Trigonal BaMgPdAl from first principles

The starting structure is a calculated one from the Alexandria database (agm005192657).

The geometry is from r2SCAN (our DFT code, 500 eV cutoff) under symmetry constraints. Single-point runs followed with the hybrid HSE06 (our DFT code). Values from PBEsol (our DFT code) and the machine-learned potential MACE-MPA-0 follow a separate relaxation.

Computing times, on virtual CPUs of a shared AMD EPYC server
Method | k-points | One run
r2SCAN (our DFT code) | 9×9×9 | 66 s on 1 CPU
r2SCAN (VASP) | 9×9×9 | not given
PBEsol (our DFT code) | 9×9×9 | 41 s on 1 CPU
mBEEF (VASP) | 9×9×9 | not given
r2SCAN+SOC (our DFT code) | 9×9×9 | 96 s on 1 CPU
HSE06 (our DFT code) | 9×9×9 | 1.9 min on 8 CPUs
HSE12s (our DFT code) | 9×9×9 | 1.8 min on 8 CPUs
MACE-MPA-0 | n/a | under 1 s on 1 CPU
One run is the wall time to compute the 4-atom cell from scratch, at fixed geometry with those k-points, plus any analysis of its bands, orbitals and charges, which differs between methods.

The Fermi velocity is from interpolated bands, which at times puts it 10 to 20% too low. HSE06 tends to make a metal's bands too wide and its moments too large, so a GGA is often nearer to measurement. The density of states is a broadened average over interpolated bands, and can be 20% or more from the value at the Fermi level itself.

The crystal is trigonal (R3m). Its primitive cell in POSCAR format:
BaMgPdAl
1.0
-4.5138 0 0
-2.2569 -3.9091 0
2.2569 1.303 6.1961
Mg Al Pd Ba
1 1 1 1
Direct
0.8135 0.8135 0.4404
0.2006 0.2006 0.6018
0.5242 0.5242 0.5726
0.9994 0.9994 0.9983

At 0 K, PBEsol finds no imaginary vibration at the zone centre.

Property | r2SCAN | HSE06 | PBEsol | MACE-MPA-0
Formation energy (eV/atom) | −0.436 | n/a | −0.401 | −0.432
Volume per atom (Å³) | 27.33 | n/a | 26.31 | 28.14
Bulk modulus (GPa) | n/a | n/a | 39 | 31
Density of states at E_F (states/eV per atom) | 0.71 | 0.59 | 0.83 | n/a
Shear modulus (GPa) | n/a | n/a | 16 | 16
Debye temperature from elasticity (K) | n/a | n/a | 210 | 211
Highest phonon at Γ (cm⁻¹) | n/a | n/a | 302 | 280
Mean Fermi velocity (10⁵ m/s) | 4.6 | 5.3 | 4.2 | n/a

It has no band gap in r2SCAN. It has none in HSE06 or HSE12s either.